Relaxed structures: Ti4GaSn

Films of Ti4GaSn with (11-20) faces were cut to different thicknesses. Each has the bulk's composition, and bare surfaces. The in-plane lattice was held at the bulk's, and all atoms relaxed.

The (11-20) surface of Ti4GaSn (P-6m2), 4.6 Å film, relaxed in r2SCAN:
12
Lattice="5.5519 0 0 0 8.0064 0 0 0 15.2972" pbc="T T F"
Sn 0 1.082 6.062
Ti 2.776 1.518 6.361
Ti 0 3.931 6.484
Ga 2.776 4.209 6.584
Ti 1.385 6.639 6.858
Ti 4.167 6.639 6.858
Ti 1.385 2.636 8.439
Ti 4.167 2.636 8.439
Ga 2.776 0.206 8.713
Ti 0 7.935 8.814
Ti 2.776 5.521 8.937
Sn 0 5.085 9.235

The (11-20) surface of Ti4GaSn (P-6m2), 4.6 Å film, relaxed in PBEsol:
12
Lattice="5.4805 0 0 0 7.9576 0 0 0 15.2972" pbc="T T F"
Sn 0 1.08 6.067
Ti 2.74 1.507 6.411
Ti 0 3.908 6.529
Ga 2.74 4.176 6.571
Ti 1.369 6.601 6.849
Ti 4.112 6.601 6.849
Ti 1.369 2.622 8.448
Ti 4.112 2.622 8.448
Ga 2.74 0.197 8.726
Ti 0 7.887 8.768
Ti 2.74 5.486 8.886
Sn 0 5.059 9.23

The (11-20) surface of Ti4GaSn (P-6m2), 6.9 Å film, relaxed in r2SCAN:
18
Lattice="5.5519 0 0 0 8.0064 0 0 0 17.5945" pbc="T T F"
Sn 0 1.141 6.047
Ti 0 3.885 6.476
Ga 2.776 4.115 6.49
Ti 2.776 1.448 6.565
Ti 1.411 6.703 6.713
Ti 4.141 6.703 6.713
Ti 0 0.094 8.797
Ga 2.776 0.065 8.797
Ti 1.394 2.63 8.797
Ti 4.157 2.63 8.797
Sn 0 5.27 8.797
Ti 2.776 5.372 8.797
Ti 1.411 6.703 10.881
Ti 4.141 6.703 10.881
Ti 2.776 1.448 11.03
Ti 0 3.885 11.118
Ga 2.776 4.115 11.104
Sn 0 1.141 11.548

The (11-20) surface of Ti4GaSn (P-6m2), 6.9 Å film, relaxed in PBEsol:
18
Lattice="5.4805 0 0 0 7.9576 0 0 0 17.5945" pbc="T T F"
Sn 0 1.134 6.069
Ti 0 3.856 6.517
Ga 2.74 4.093 6.497
Ti 2.74 1.44 6.612
Ti 1.393 6.655 6.711
Ti 4.088 6.655 6.711
Ga 2.74 0.046 8.797
Ti 0 0.108 8.797
Ti 1.376 2.623 8.797
Ti 4.105 2.623 8.797
Sn 0 5.26 8.797
Ti 2.74 5.332 8.797
Ti 1.393 6.655 10.883
Ti 4.088 6.655 10.883
Ti 2.74 1.44 10.983
Ti 0 3.856 11.077
Ga 2.74 4.093 11.098
Sn 0 1.134 11.525

The (11-20) surface of Ti4GaSn (P-6m2), 9.2 Å film, relaxed in r2SCAN:
24
Lattice="5.5519 0 0 0 8.0064 0 0 0 19.8917" pbc="T T F"
Sn 0 1.125 5.96
Ti 2.776 1.411 6.547
Ti 0 3.876 6.513
Ga 2.776 4.11 6.549
Ti 1.417 6.665 6.66
Ti 4.135 6.665 6.66
Ti 0 0.072 8.644
Ti 1.413 2.674 8.681
Ti 4.139 2.674 8.681
Ga 2.776 0.026 8.78
Sn 0 5.335 8.854
Ti 2.776 5.397 8.854
Sn 0 1.332 11.037
Ti 2.776 1.394 11.038
Ga 2.776 4.029 11.111
Ti 0 4.075 11.247
Ti 1.413 6.678 11.211
Ti 4.139 6.678 11.211
Ti 1.417 2.662 13.232
Ti 4.135 2.662 13.232
Ga 2.776 0.107 13.343
Ti 2.776 5.415 13.345
Ti 0 7.879 13.379
Sn 0 5.128 13.932

The (11-20) surface of Ti4GaSn (P-6m2), 9.2 Å film, relaxed in PBEsol:
24
Lattice="5.4805 0 0 0 7.9576 0 0 0 19.8917" pbc="T T F"
Sn 0 1.124 5.988
Ti 2.74 1.398 6.597
Ti 0 3.856 6.559
Ga 2.74 4.079 6.571
Ti 1.398 6.625 6.677
Ti 4.082 6.625 6.677
Ti 0 0.073 8.643
Ti 1.395 2.658 8.694
Ti 4.086 2.658 8.694
Ga 2.74 0.022 8.806
Sn 0 5.306 8.871
Ti 2.74 5.364 8.851
Sn 0 1.327 11.021
Ti 2.74 1.385 11.041
Ga 2.74 4.001 11.086
Ti 0 4.052 11.249
Ti 1.395 6.637 11.198
Ti 4.086 6.637 11.198
Ti 1.398 2.646 13.214
Ti 4.082 2.646 13.214
Ga 2.74 0.1 13.321
Ti 2.74 5.377 13.295
Ti 0 7.835 13.332
Sn 0 5.103 13.903
